Crystal record: AlCuZn2 (P63/mmc)

AlCuZn2 was derived from MgCuZn2 (P63/mmc) by replacing Mg by Al.

r2SCAN: meta-GGA DFT (our DFT code), gave the structure
PBEsol: plane-wave DFT (our DFT code), relaxed for itself
PET-MAD-S 1.6: machine-learned potential, relaxed for itself

Computing times, on virtual CPUs of a shared AMD EPYC server
Method | k-points | One run
r2SCAN (our DFT code) | 10×10×5 | 32 s on 1 CPU
r2SCAN (GPAW) | 10×10×5 | not given
PBEsol (our DFT code) | 10×10×5 | 15 s on 1 CPU
HLE17 (VASP) | 10×10×5 | not given
HSE06 (our DFT code) | 8×8×4 | 35 s on 4 CPUs
PET-MAD-S 1.6 | n/a | under 1 s on 1 CPU
One run is the wall time to compute the 8-atom cell from scratch, at fixed geometry with those k-points, plus any analysis of its bands, orbitals and charges, which differs between methods.

A machine-learned potential finds that this structure, once disturbed, distorts and gains at least 73 meV per atom. The density of states is a broadened average over interpolated bands, and can be 20% or more from the value at the Fermi level itself.

data_AlCuZn2
_symmetry_space_group_name_H-M 'P63/mmc'
_symmetry_Int_Tables_number 194
_cell_length_a 4.152
_cell_length_b 4.152
_cell_length_c 7.74
_cell_angle_alpha 90
_cell_angle_beta 90
_cell_angle_gamma 120
loop_
_atom_site_label
_atom_site_fract_x
_atom_site_fract_y
_atom_site_fract_z
Al1 0.3333 0.6667 0.25
Cu1 0 0 0
Zn1 0.6667 0.3333 0.0872

Property | r2SCAN | PBEsol | PET-MAD-S 1.6
Formation energy (eV/atom) | 0.055 | 0.057 | 0.031
Volume per atom (Å³) | 14.45 | 14.34 | 14.43
Bulk modulus (GPa) | n/a | n/a | 94
Density of states at E_F (states/eV per atom) | 0.29 | 0.31 | n/a
Highest phonon at Γ (cm⁻¹) | n/a | 296 | 306

It has no band gap in r2SCAN. It has none in HSE06 either.

At 0 K, PBEsol finds it unstable, with imaginary vibration at the zone centre (down to 34i cm⁻¹). In r2SCAN it is unstable against its elements.